Computed properties of In8Al4P6SbAs5 (Cm)

In8Al4P6SbAs5 was modelled from In4Ga2P3As3 (P3m1; itself made from InAs by substitution) by replacing Ga by Al, then replacing 16.7% of the As by Sb in an ordered pattern.

r2SCAN: meta-GGA DFT (our DFT code), gave the structure
HSE06: hybrid DFT (our DFT code), at the r2SCAN geometry

Computing times, on virtual CPUs of a shared AMD EPYC server
Method | k-points | One run
r2SCAN (our DFT code) | 5×5×5 | 2.9 min on 4 CPUs
r2SCAN (VASP) | 5×5×5 | not given
HSE06 (our DFT code) | 3×3×3 | 75 s on 6 CPUs
One run is the wall time to compute the 24-atom cell from scratch, at fixed geometry with those k-points, plus any analysis of its bands, orbitals and charges, which differs between methods.

Spin-orbit coupling is left out of the properties listed below, though the crystal holds Sb. The formation energy's elemental references include orthorhombic P.

data_In8Al4P6SbAs5
_symmetry_space_group_name_H-M 'Cm'
_symmetry_Int_Tables_number 8
_cell_length_a 41.57
_cell_length_b 4.174
_cell_length_c 7.211
_cell_angle_alpha 90
_cell_angle_beta 99.9
_cell_angle_gamma 90
loop_
_atom_site_label
_atom_site_fract_x
_atom_site_fract_y
_atom_site_fract_z
P1 0.4102 0 0.0789
P2 0.9113 0 0.5756
P3 0.8365 0 0.1703
P4 0.3375 0 0.6703
P5 0.5881 0 0.9172
P6 0.0872 0 0.4246
Al1 0.894 0 0.2279
Al2 0.3953 0 0.7275
Al3 0.6457 0 0.9766
Al4 0.145 0 0.4807
Sb1 0.0009 0 0.0011
As1 0.4998 0 0.5005
As2 0.7521 0 0.7508
As3 0.2515 0 0.2529
As4 0.1641 0 0.8307
As5 0.6628 0 0.3298
In1 0.4726 0 0.1514
In2 0.9741 0 0.6296
In3 0.8163 0 0.8151
In4 0.3157 0 0.3166
In5 0.2286 0 0.8948
In6 0.7275 0 0.3945
In7 0.5645 0 0.5635
In8 0.0686 0 0.0692

Property | Method and value
Band gap (eV) | r2SCAN gives 0.39, HSE06 gives 0.70
Formation energy (eV/atom) | r2SCAN gives −0.425
Volume per atom (Å³) | r2SCAN gives 25.68
Harmonic-mean electron mass (m_e) | r2SCAN gives 0.080

In r2SCAN the gap is direct in this ordered cell; the conduction edge is mainly In s and P s. PBEsol in our DFT code disagrees on the band gap, giving 0.00 eV. The machine-learned potential PET-OMat-S disagrees on the formation energy, giving −0.286 eV/atom.

Its r2SCAN energy of mixing from In4Al2P3As3 and In4Al2P3Sb3 in the P3m1 structure is +6 meV/atom.